Relaxed structures: Sr5Ga2

Films of Sr5Ga2 with (001) faces were cut to different thicknesses. Each has the bulk's composition, and bare surfaces. The in-plane lattice was held at the bulk's, and all atoms relaxed.

The (001) surface of Sr5Ga2 (C2/c), 4.0 Å film, relaxed in r2SCAN:
7
Lattice="7.5291 -0.0002 0 -3.7643 9.217 0 0 0 15.8502" pbc="T T F"
Sr -1.254 8.583 6.069
Sr 4.125 3.584 7.349
Ga 1.335 1.963 7.617
Sr 2.783 8.891 7.925
Ga -2.43 6.603 8.233
Sr 0.361 4.981 8.501
Sr -1.254 9.199 9.781

The (001) surface of Sr5Ga2 (C2/c), 4.0 Å film, relaxed in PBEsol:
7
Lattice="7.4226 -0.0002 0 -3.7111 9.0721 0 0 0 15.8502" pbc="T T F"
Sr -1.236 8.432 6.096
Sr 4.104 3.485 7.356
Ga 1.291 1.937 7.601
Sr 2.718 8.751 7.925
Ga -2.42 6.493 8.249
Sr 0.393 4.945 8.495
Sr -1.236 9.071 9.755

The (001) surface of Sr5Ga2 (C2/c), 12.1 Å film, relaxed in r2SCAN:
21
Lattice="7.5291 -0.0002 0 -3.7643 9.217 0 0 0 23.9057" pbc="T T F"
Sr -0.82 7.93 6.434
Ga 1.747 1.925 6.82
Sr 3.132 4.91 7.101
Sr 3.223 9.021 8.002
Sr -0.634 3.632 8.333
Ga -2.208 6.602 9.015
Sr 2.997 1.125 9.453
Sr 0.806 6.797 10.448
Ga 5.94 1.394 10.655
Sr 4.361 4.368 11.291
Sr -3.303 8.239 11.953
Sr 0.597 2.894 12.614
Ga 2.175 5.867 13.251
Sr 4.57 0.465 13.458
Sr -0.767 6.137 14.453
Ga 1.556 0.66 14.891
Sr 3.131 3.63 15.573
Sr 3.223 7.458 15.903
Sr -0.633 2.352 16.805
Ga -2.017 5.336 17.086
Sr -0.82 8.549 17.472

The (001) surface of Sr5Ga2 (C2/c), 12.1 Å film, relaxed in PBEsol:
21
Lattice="7.4226 -0.0002 0 -3.7111 9.0721 0 0 0 23.9057" pbc="T T F"
Sr -0.792 7.716 6.546
Ga 1.719 1.826 6.88
Sr 3.095 4.788 7.247
Sr 3.152 8.836 8.025
Sr -0.61 3.566 8.395
Ga -2.182 6.483 9.114
Sr 2.915 1.072 9.525
Sr 0.822 6.683 10.474
Ga 5.866 1.348 10.645
Sr 4.294 4.269 11.332
Sr -3.25 8.11 11.953
Sr 0.583 2.878 12.574
Ga 2.155 5.8 13.261
Sr 4.533 0.464 13.431
Sr -0.796 6.075 14.38
Ga 1.529 0.665 14.792
Sr 3.101 3.581 15.51
Sr 3.152 7.384 15.881
Sr -0.617 2.359 16.659
Ga -1.992 5.321 17.026
Sr -0.792 8.504 17.36
